Crystal record: Zr2Ti2As4TeSe3 (C2)

Zr2Ti2As4TeSe3 was modelled from ZrTiAs2Te2 (Imm2) by replacing 75% of the Te by Se in an ordered pattern.

Structure relaxed by r2SCAN in the program VASP. Relaxed separately: PBEsol (GPAW) and the machine-learned potential PET-OMAD-S.

Computing times, on virtual CPUs of a shared Intel Xeon server
Method | k-points | One run
r2SCAN (VASP) | 6×6×6 | not given
r2SCAN (GPAW) | 6×6×6 | 13 min on 8 CPUs
PBEsol (GPAW) | 6×6×6 | 3 min on 8 CPUs
PET-OMAD-S | n/a | under 1 s on 1 CPU
One run is the wall time to compute the 12-atom cell from scratch, at fixed geometry with those k-points, plus any analysis of its bands, orbitals and charges, which differs between methods.

The density of states is a broadened average over interpolated bands, and can be 20% or more from the value at the Fermi level itself.

data_Zr2Ti2As4TeSe3
_symmetry_space_group_name_H-M 'C2'
_symmetry_Int_Tables_number 5
_cell_length_a 6.347
_cell_length_b 12.727
_cell_length_c 6.349
_cell_angle_alpha 90
_cell_angle_beta 110.68
_cell_angle_gamma 90
loop_
_atom_site_label
_atom_site_fract_x
_atom_site_fract_y
_atom_site_fract_z
Ti1 0.2439 0.495 0.244
As1 0.3689 0.3759 0.6264
As2 0.1275 0.3741 0.8681
Zr1 0.2583 0.2406 0.2426
Se1 0 0.5776 0.5
Se2 0 0.0765 0
Te1 0 0.1576 0.5
Se3 0 0.6497 0

Property | Method and value
Formation energy (eV/atom) | r2SCAN gives −1.047, PBEsol gives −0.991, PET-OMAD-S gives −0.957
Volume per atom (Å³) | r2SCAN gives 19.99, PBEsol gives 19.21, PET-OMAD-S gives 19.36
Bulk modulus (GPa) | PET-OMAD-S gives 89
Density of states within 0.4 eV of E_F (states/eV per atom) | r2SCAN gives 0.23, PBEsol gives 0.21

It has no band gap in r2SCAN.

At 0 K, PET-OMAD-S finds no imaginary vibration in a supercell of 48 atoms. Its r2SCAN energy of mixing from ZrTiAs2Te2 and ZrTiAs2Se2 in the Imm2 structure is +16 meV/atom.